Relaxed structures: TaInS2

In TaInS2, one S atom in 18 was replaced by O, P or Br. All runs used one cell of 36 atoms, in which the atoms and the lattice relaxed.

TaInS2 (P3m1), relaxed in PBEsol (Quantum ESPRESSO):
{"group": "P3m1", "cell": {"a": 3.272, "c": 8.718}, "sites": [["In", "1b", "1/3", "2/3", 0.9999], ["S", "1b", "1/3", "2/3", 0.3211], ["S", "1b", "1/3", "2/3", 0.679], ["Ta", "1a", 0, 0, 0.5]]}

TaInS2 (started in P3m1), relaxed in rSCAN (VASP):
{"group": "P-6m2", "cell": {"a": 3.311, "c": 8.806}, "sites": [["In", "1b", 0, 0, 0.5], ["S", "2g", 0, 0, 0.1765], ["Ta", "1e", "2/3", "1/3", 0]]}

O substituting for S in TaInS2 (P3m1), 1 in 18, relaxed in PBEsol (Quantum ESPRESSO):
{"group": "R3m", "cell": {"a": 9.762, "c": 26.109}, "sites": [["In", "3a", 0, 0, 0.109], ["In", "3a", 0, 0, 0.4443], ["In", "3a", 0, 0, 0.7785], ["In", "18c", 0.0013, 0.3338, 0.7784], ["O", "3a", 0, 0, 0.3189], ["S", "3a", 0, 0, 0.0046], ["S", "3a", 0, 0, 0.2139], ["S", "3a", 0, 0, 0.5508], ["S", "3a", 0, 0, 0.6717], ["S", "3a", 0, 0, 0.8864], ["S", "18c", 0.0017, 0.3337, 0.8857], ["S", "18c", 0.0048, 0.3381, 0.0052], ["Ta", "9b", 0.2123, 0.1062, 0.2779], ["Ta", "9b", 0.2213, 0.4426, 0.6123], ["Ta", "9b", 0.2222, 0.4443, 0.2784]]}

P substituting for S in TaInS2 (P3m1), 1 in 18, relaxed in PBEsol (Quantum ESPRESSO):
{"group": "R3m", "cell": {"a": 9.827, "c": 25.919}, "sites": [["In", "3a", 0, 0, 0.2222], ["In", "3a", 0, 0, 0.5602], ["In", "3a", 0, 0, 0.8878], ["In", "18c", 0, 0.3335, 0.5554], ["P", "3a", 0, 0, 0.6608], ["S", "3a", 0, 0, 0.1157], ["S", "3a", 0, 0, 0.329], ["S", "3a", 0, 0, 0.45], ["S", "3a", 0, 0, 0.7812], ["S", "3a", 0, 0, 0.9953], ["S", "18c", 0, 0.3334, 0.4489], ["S", "18c", 0.0014, 0.3341, 0.9955], ["Ta", "9b", 0.11, 0.555, 0.3882], ["Ta", "9b", 0.1107, 0.2214, 0.3893], ["Ta", "9b", 0.111, 0.2221, 0.0555]]}

Br substituting for S in TaInS2 (P3m1), 1 in 18, relaxed in PBEsol (Quantum ESPRESSO):
{"group": "R3m", "cell": {"a": 9.823, "c": 26.506}, "sites": [["Br", "3a", 0, 0, 0.6575], ["In", "3a", 0, 0, 0.2235], ["In", "3a", 0, 0, 0.5436], ["In", "3a", 0, 0, 0.8888], ["In", "18c", 0.0001, 0.3337, 0.5559], ["S", "3a", 0, 0, 0.1156], ["S", "3a", 0, 0, 0.3304], ["S", "3a", 0, 0, 0.4459], ["S", "3a", 0, 0, 0.7808], ["S", "3a", 0, 0, 0.997], ["S", "18c", 0.0008, 0.3335, 0.1155], ["S", "18c", 0.0013, 0.3345, 0.6638], ["Ta", "9b", 0.1066, 0.5533, 0.3904], ["Ta", "9b", 0.1084, 0.5542, 0.0555], ["Ta", "9b", 0.1106, 0.2212, 0.0563]]}

Br substituting for S in TaInS2 (P3m1), 1 in 18, relaxed in rSCAN (VASP):
{"group": "R3m", "cell": {"a": 9.939, "c": 26.794}, "sites": [["Br", "3a", 0, 0, 0.658], ["In", "3a", 0, 0, 0.2232], ["In", "3a", 0, 0, 0.543], ["In", "3a", 0, 0, 0.8888], ["In", "18c", 0.0001, 0.3335, 0.2224], ["S", "3a", 0, 0, 0.1148], ["S", "3a", 0, 0, 0.3313], ["S", "3a", 0, 0, 0.4453], ["S", "3a", 0, 0, 0.7797], ["S", "3a", 0, 0, 0.9978], ["S", "18c", 0, 0.334, 0.7814], ["S", "18c", 0, 0.3322, 0.998], ["Ta", "9b", 0.106, 0.553, 0.3904], ["Ta", "9b", 0.1082, 0.5541, 0.0556], ["Ta", "9b", 0.1105, 0.221, 0.0563]]}
